Relaxed structures: LiO

The amount of Cu in LiO was varied, by putting it in place of one Li atom (site 2 of 2) in cells of 72, 32 and 8 atoms. In each cell the atoms and the lattice relaxed.

LiO (P63/mmc), relaxed in PBEsol+U (VASP):
{"group": "P6_3/mmc", "cell": {"a": 3.13, "c": 7.568}, "sites": [["Li", "2a", 0, 0, 0], ["Li", "2c", "1/3", "2/3", 0.25], ["O", "4f", "1/3", "2/3", 0.6489]]}

LiO (P63/mmc), relaxed in HSE03 (our DFT code):
{"group": "P6_3/mmc", "cell": {"a": 3.118, "c": 7.612}, "sites": [["Li", "2a", 0, 0, 0], ["Li", "2c", "1/3", "2/3", 0.25], ["O", "4f", "1/3", "2/3", 0.6516]]}

LiO (P63/mmc), relaxed in PBEsol+U+D3(BJ) (SIESTA):
{"group": "P6_3/mmc", "cell": {"a": 3.116, "c": 7.443}, "sites": [["Li", "2a", 0, 0, 0], ["Li", "2c", "1/3", "2/3", 0.25], ["O", "4f", "1/3", "2/3", 0.6466]]}

Cu substituting for Li (site 2 of 2) in LiO (P63/mmc), 2.78% Cu, relaxed in r2SCAN (our DFT code):
72
Lattice="4.598 -2.7263 7.8825 0 -5.4032 -7.8645 4.598 2.7263 -7.8825" pbc="T T T"
Cu 4.601 -1.6 -13.785
Li 4.601 -2.609 -11.52
O 3.091 -3.595 -10.557
O 6.111 -3.595 -10.557
O 4.601 -0.878 -10.358
Li 1.552 -4.488 -9.885
Li 7.65 -4.488 -9.885
Li 4.601 0.928 -9.875
Li 4.601 -4.515 -9.801
Li 3.049 -1.785 -9.778
Li 6.153 -1.785 -9.778
O 3.078 -3.591 -9.044
O 6.124 -3.591 -9.044
O 4.601 -0.838 -8.857
Li 2.944 -5.358 -7.942
Li 6.258 -5.358 -7.942
Li 4.601 -2.739 -7.771
Li 3.079 0.031 -7.84
Li 6.123 0.031 -7.84
O 1.367 -4.504 -7.11
O 7.835 -4.504 -7.11
O 4.601 -4.463 -6.659
O 3.048 -1.856 -6.63
O 6.154 -1.856 -6.63
O 4.601 0.823 -6.629
Li 2.777 -3.727 -5.91
Li 6.425 -3.727 -5.91
Li 4.601 -0.958 -5.901
O 4.601 -4.464 -5.164
O 3.048 -1.847 -5.128
O 6.155 -1.847 -5.128
O 4.601 0.834 -5.13
O 1.375 -4.482 -4.696
O 7.827 -4.482 -4.696
Li 4.601 -2.752 -4.023
Li 3.087 0.016 -3.964
Li 6.116 0.016 -3.964
Li 2.955 -5.357 -3.886
Li 6.248 -5.357 -3.886
Li 1.47 -2.738 -3.928
Li 7.733 -2.738 -3.928
O 4.601 -6.258 -2.943
O 1.531 -0.902 -2.863
O 7.671 -0.902 -2.863
O 4.601 -0.887 -2.76
O 3.071 -3.59 -2.655
O 6.132 -3.59 -2.655
Li 4.601 -4.494 -1.995
Li 3.072 -1.803 -2.007
Li 6.13 -1.803 -2.007
O 4.601 -6.3 -1.435
O 1.531 -0.886 -1.344
O 7.671 -0.886 -1.344
O 4.601 -0.889 -1.233
O 3.088 -3.59 -1.137
O 6.114 -3.59 -1.137
Li 3.152 -5.481 -0.004
Li 6.05 -5.481 -0.004
Li 4.601 -2.683 -0.003
O 4.601 -4.42 1.201
O 3.039 -1.774 1.166
O 6.163 -1.774 1.166
Li 4.601 -0.853 1.946
Li 3.045 -3.586 1.961
Li 6.157 -3.586 1.961
Li 1.513 -0.783 1.965
Li 7.689 -0.783 1.964
O 4.601 -4.42 2.69
O 3.04 -1.77 2.679
O 6.162 -1.77 2.679
Li 4.601 -2.671 3.865
Li 4.601 -2.637 7.565

Cu substituting for Li (site 2 of 2) in LiO (P63/mmc), 2.78% Cu, relaxed in PBEsol (our DFT code):
72
Lattice="4.6127 -2.7373 7.8527 0 -5.4252 -7.835 4.6127 2.7373 -7.8527" pbc="T T T"
Cu 4.616 -1.609 -13.733
Li 4.616 -2.621 -11.485
O 3.1 -3.612 -10.514
O 6.131 -3.612 -10.514
O 4.616 -0.883 -10.309
Li 1.558 -4.506 -9.837
Li 4.616 -4.537 -9.761
Li 7.674 -4.506 -9.837
Li 4.616 0.931 -9.837
Li 3.059 -1.794 -9.747
Li 6.172 -1.794 -9.747
O 3.09 -3.607 -9.01
O 6.142 -3.607 -9.01
O 4.616 -0.84 -8.806
Li 2.953 -5.382 -7.908
Li 6.279 -5.382 -7.908
Li 3.088 0.031 -7.81
Li 6.144 0.031 -7.81
Li 4.616 -2.748 -7.741
O 1.374 -4.522 -7.092
O 7.857 -4.522 -7.092
O 4.616 -4.479 -6.636
O 3.058 -1.865 -6.603
O 6.174 -1.865 -6.603
O 4.616 0.825 -6.602
Li 2.774 -3.746 -5.89
Li 6.458 -3.746 -5.89
Li 4.616 -0.962 -5.879
O 4.616 -4.479 -5.148
O 3.058 -1.854 -5.108
O 6.174 -1.854 -5.108
O 4.616 0.836 -5.11
O 1.381 -4.5 -4.67
O 7.85 -4.5 -4.67
Li 4.616 -2.765 -4.012
Li 2.963 -5.382 -3.873
Li 6.268 -5.382 -3.873
Li 1.465 -2.751 -3.92
Li 7.767 -2.751 -3.92
Li 3.097 0.018 -3.948
Li 6.135 0.018 -3.948
O 4.616 -6.279 -2.945
O 1.536 -0.908 -2.856
O 7.696 -0.908 -2.856
O 4.616 -0.891 -2.751
O 3.08 -3.605 -2.64
O 6.151 -3.605 -2.64
Li 4.616 -4.514 -1.992
Li 3.082 -1.812 -2.002
Li 6.149 -1.812 -2.002
O 4.616 -6.326 -1.444
O 1.537 -0.891 -1.344
O 7.695 -0.891 -1.344
O 4.616 -0.896 -1.234
O 3.099 -3.607 -1.131
O 6.133 -3.607 -1.131
Li 3.175 -5.502 0.001
Li 6.056 -5.502 0.001
Li 4.616 -2.694 0.003
O 4.616 -4.431 1.195
O 3.047 -1.779 1.16
O 6.184 -1.779 1.16
Li 4.616 -0.853 1.94
Li 3.054 -3.597 1.955
Li 6.177 -3.597 1.955
Li 1.517 -0.775 1.958
Li 7.714 -0.775 1.958
O 4.616 -4.431 2.678
O 3.049 -1.774 2.668
O 6.183 -1.774 2.668
Li 4.616 -2.679 3.848
Li 4.616 -2.653 7.545

Cu substituting for Li (site 2 of 2) in LiO (P63/mmc), 2.78% Cu, relaxed in r2SCAN+rVV10 (our DFT code):
72
Lattice="4.583 -2.7145 7.843 0 -5.3856 -7.8271 4.583 2.7145 -7.843" pbc="T T T"
Cu 4.586 -1.585 -13.717
Li 4.586 -2.614 -11.47
O 3.079 -3.588 -10.512
O 6.093 -3.588 -10.512
O 4.586 -0.882 -10.32
Li 1.546 -4.478 -9.836
Li 4.586 -4.504 -9.755
Li 7.626 -4.478 -9.836
Li 4.586 0.918 -9.828
Li 3.039 -1.783 -9.733
Li 6.133 -1.783 -9.733
O 3.068 -3.582 -8.997
O 6.104 -3.582 -8.997
O 4.586 -0.839 -8.817
Li 2.939 -5.339 -7.902
Li 6.233 -5.339 -7.902
Li 3.067 0.031 -7.803
Li 6.105 0.031 -7.803
Li 4.586 -2.728 -7.735
O 1.367 -4.487 -7.076
O 7.805 -4.487 -7.076
O 4.586 -4.447 -6.631
O 3.038 -1.848 -6.603
O 6.134 -1.848 -6.603
O 4.586 0.826 -6.603
Li 2.784 -3.709 -5.88
Li 6.388 -3.709 -5.88
Li 4.586 -0.95 -5.874
O 4.586 -4.449 -5.134
O 3.037 -1.839 -5.099
O 6.135 -1.839 -5.099
O 4.586 0.836 -5.102
O 1.375 -4.467 -4.675
O 7.797 -4.467 -4.675
Li 4.586 -2.742 -3.997
Li 2.947 -5.336 -3.872
Li 6.225 -5.336 -3.872
Li 1.47 -2.732 -3.904
Li 7.702 -2.732 -3.904
Li 3.074 0.018 -3.946
Li 6.098 0.018 -3.946
O 4.586 -6.24 -2.927
O 1.525 -0.901 -2.849
O 7.647 -0.901 -2.849
O 3.06 -3.579 -2.651
O 6.112 -3.579 -2.651
O 4.586 -0.887 -2.75
Li 4.586 -4.479 -1.983
Li 3.062 -1.798 -1.996
Li 6.11 -1.798 -1.996
O 4.586 -6.28 -1.421
O 1.526 -0.887 -1.33
O 7.646 -0.887 -1.33
O 4.586 -0.889 -1.22
O 3.078 -3.578 -1.132
O 6.094 -3.578 -1.132
Li 3.131 -5.46 -0.007
Li 6.041 -5.46 -0.007
Li 4.586 -2.674 -0.009
O 4.586 -4.407 1.193
O 3.029 -1.765 1.155
O 6.143 -1.765 1.155
Li 4.586 -0.85 1.938
Li 3.036 -3.57 1.95
Li 6.136 -3.57 1.95
Li 1.509 -0.775 1.954
Li 7.663 -0.775 1.954
O 4.586 -4.405 2.683
O 3.029 -1.762 2.671
O 6.143 -1.762 2.671
Li 4.586 -2.665 3.851
Li 4.586 -2.64 7.535

Cu substituting for Li (site 2 of 2) in LiO (P63/mmc), 6.25% Cu, spin-polarized, relaxed in r2SCAN (our DFT code):
{"group": "Amm2", "cell": {"a": 8.32, "b": 5.875, "c": 11.198}, "sites": [["Cu", "2b", 0.5, 0, 0.4067], ["Li", "2a", 0, 0, 0.1616], ["Li", "2a", 0, 0, 0.6629], ["Li", "2b", 0.5, 0, 0.8635], ["Li", "4c", 0.2159, 0, 0.4863], ["Li", "4c", 0.2391, 0, 0.9885], ["Li", "4d", 0, 0.2448, 0.9096], ["Li", "4e", 0.5, 0.2447, 0.0709], ["Li", "8f", 0.2643, 0.2429, 0.2646], ["O", "4c", 0.0889, 0, 0.3215], ["O", "4c", 0.0902, 0, 0.8205], ["O", "4c", 0.4128, 0, 0.1687], ["O", "4c", 0.4144, 0, 0.6849], ["O", "8f", 0.0895, 0.2492, 0.0716], ["O", "8f", 0.353, 0.2317, 0.422]]}

Cu substituting for Li (site 2 of 2) in LiO (P63/mmc), 6.25% Cu, spin-polarized, relaxed in PBEsol (our DFT code) (doubtful):
{"group": "Amm2", "cell": {"a": 8.303, "b": 5.877, "c": 11.272}, "sites": [["Cu", "2a", 0, 0, 0.9094], ["Li", "2a", 0, 0, 0.3669], ["Li", "2b", 0.5, 0, 0.1624], ["Li", "2b", 0.5, 0, 0.6617], ["Li", "4c", 0.2617, 0, 0.4891], ["Li", "4c", 0.2846, 0, 0.986], ["Li", "4d", 0, 0.245, 0.5725], ["Li", "4e", 0.5, 0.2457, 0.4081], ["Li", "8f", 0.2352, 0.2421, 0.7668], ["O", "4c", 0.0854, 0, 0.1877], ["O", "4c", 0.0868, 0, 0.6709], ["O", "4c", 0.4099, 0, 0.3197], ["O", "4c", 0.4106, 0, 0.8207], ["O", "8f", 0.1473, 0.2324, 0.9239], ["O", "8f", 0.4108, 0.2491, 0.5703]]}

Cu substituting for Li (site 2 of 2) in LiO (P63/mmc), 6.25% Cu, spin-polarized, relaxed in r2SCAN+rVV10 (our DFT code):
{"group": "Amm2", "cell": {"a": 8.246, "b": 5.872, "c": 11.092}, "sites": [["Cu", "2b", 0.5, 0, 0.4034], ["Li", "2a", 0, 0, 0.1637], ["Li", "2a", 0, 0, 0.665], ["Li", "2b", 0.5, 0, 0.8588], ["Li", "4c", 0.2177, 0, 0.4894], ["Li", "4c", 0.2404, 0, 0.9897], ["Li", "4d", 0, 0.2444, 0.9135], ["Li", "4e", 0.5, 0.246, 0.0688], ["Li", "8f", 0.2625, 0.2441, 0.2612], ["O", "4c", 0.0893, 0, 0.3244], ["O", "4c", 0.0909, 0, 0.8232], ["O", "4c", 0.4118, 0, 0.1656], ["O", "4c", 0.4129, 0, 0.6811], ["O", "8f", 0.091, 0.2493, 0.0756], ["O", "8f", 0.3527, 0.2322, 0.4198]]}

Cu substituting for Li (site 2 of 2) in LiO (P63/mmc), 25% Cu, spin-polarized, relaxed in r2SCAN (our DFT code) (doubtful):
8
Lattice="2.9645 0 0 -1.4823 2.5674 0 0 0 8.6584" pbc="T T T"
O 1.482 0.856 0.972
Cu 0 1.712 2.165
O 1.482 0.856 3.357
Li 0 0 4.552
O 0 1.712 5.736
Li 1.482 0.856 6.494
O 0 1.712 7.251
Li 0 0 8.436

Cu substituting for Li (site 2 of 2) in LiO (P63/mmc), 25% Cu, spin-polarized, relaxed in PBEsol (our DFT code):
8
Lattice="2.9688 0 0 -1.4844 2.5711 0 0 0 8.6535" pbc="T T T"
O 1.484 0.857 0.967
Cu 0 1.714 2.163
O 1.484 0.857 3.359
Li 0 0 4.508
O 0 1.714 5.741
Li 1.484 0.857 6.49
O 0 1.714 7.24
Li 0 0 8.472

Cu substituting for Li (site 2 of 2) in LiO (P63/mmc), 25% Cu, spin-polarized, relaxed in PBEsol+U (VASP):
8
Lattice="2.9723 0 0 -1.4861 2.574 0 0 0 8.5947" pbc="T T T"
O 1.486 0.858 0.973
Cu 0 1.716 2.149
O 1.486 0.858 3.324
Li 0 0 4.464
O 0 1.716 5.692
Li 1.486 0.858 6.446
O 0 1.716 7.2
Li 0 0 8.428

Cu substituting for Li (site 2 of 2) in LiO (P63/mmc), 25% Cu, spin-polarized, relaxed in r2SCAN+rVV10 (our DFT code):
8
Lattice="2.9542 0 0 -1.4771 2.5584 0 0 0 8.6157" pbc="T T T"
O 1.477 0.853 0.963
Cu 0 1.706 2.154
O 1.477 0.853 3.345
Li 0 0 4.531
O 0 1.706 5.704
Li 1.477 0.853 6.462
O 0 1.706 7.22
Li 0 0 8.392

Cu substituting for Li (site 2 of 2) in LiO (P63/mmc), 25% Cu, spin-polarized, relaxed in HSE03 (our DFT code):
8
Lattice="2.9716 0 0 -1.4858 2.5734 0 0 0 8.6422" pbc="T T T"
O 1.486 0.858 0.991
Cu 0 1.716 2.161
O 1.486 0.858 3.33
Li 0 0 4.58
O 0 1.716 5.734
Li 1.486 0.858 6.482
O 0 1.716 7.23
Li 0 0 8.383

Cu substituting for Li (site 2 of 2) in LiO (P63/mmc), 25% Cu, spin-polarized, relaxed in HSE06 (our DFT code):
8
Lattice="2.9682 0 0 -1.4841 2.5706 0 0 0 8.6434" pbc="T T T"
O 1.484 0.857 0.993
Cu 0 1.714 2.161
O 1.484 0.857 3.329
Li 0 0 4.583
O 0 1.714 5.735
Li 1.484 0.857 6.483
O 0 1.714 7.23
Li 0 0 8.382

Cu substituting for Li (site 2 of 2) in LiO (P63/mmc), 25% Cu, spin-polarized, relaxed in PBEsol+U+D3(BJ) (SIESTA):
8
Lattice="2.9662 0 0 -1.4831 2.5688 0 0 0 8.4878" pbc="T T T"
O 1.483 0.856 0.927
Cu 0 1.713 2.122
O 1.483 0.856 3.317
Li 0 0 4.416
O 0 1.713 5.609
Li 1.483 0.856 6.366
O 0 1.713 7.123
Li 0 0 8.316
